Crystal record: BaMo2O5 (C2/m)

BaMo2O5 was built from BaTi2O5 (C2/m) by replacing Ti by Mo.

How was it computed?
VASP relaxed the cell in r2SCAN, with PBE PAW potentials (O, Mo_sv, Ba_sv_GW), a 520 eV cutoff, Gaussian smearing of 0.1 eV. A copy was also relaxed with the machine-learned potential PET-OMat-S.

Computing times, on virtual CPUs of a shared Intel Xeon server
Method | k-points | One run
r2SCAN (VASP) | 8×8×3 | 7 min on 16 CPUs
PET-OMat-S | n/a | under 1 s on 1 CPU
One run is the wall time to compute the 24-atom cell from scratch, at fixed geometry with those k-points, plus any analysis of its bands, orbitals and charges, which differs between methods.

The density of states is a broadened average over interpolated bands, and can be 20% or more from the value at the Fermi level itself.

Where are the atoms?
The crystal is monoclinic, C2/m (No. 12), with a = 16.963 Å, b = 4.042 Å, c = 9.074 Å, β = 101.4°. Its sites are O 2d (0, 1/2, 1/2), 4i (0.0366, 0, 0.711), 4i (0.1647, 0, 0.158), 4i (0.7934, 0, 0.123), 4i (0.2857, 0, 0.638), 4i (0.3506, 0, 0.316), 4i (0.3976, 0, 0.065), 4i (0.5598, 0, 0.214); Mo 4i (0.2823, 0, 0.100), 4i (0.6712, 0, 0.157), 4i (0.4598, 0, 0.288); Ba 2a (0, 0, 0), 4i (0.1386, 0, 0.474).

What does the calculation predict?
Property | Method and value
Formation energy (eV/atom) | r2SCAN gives −2.412
Volume per atom (Å³) | r2SCAN gives 12.70, PET-OMat-S gives 14.34
Density of states within 0.4 eV of E_F (states/eV per atom) | r2SCAN gives 0.35

It has no band gap in r2SCAN, and the states at the Fermi level are mainly Mo d and O p.

What is known of its stability?
At 0 K, PET-OMat-S finds it unstable, with imaginary vibration at the zone centre (down to 166i cm⁻¹).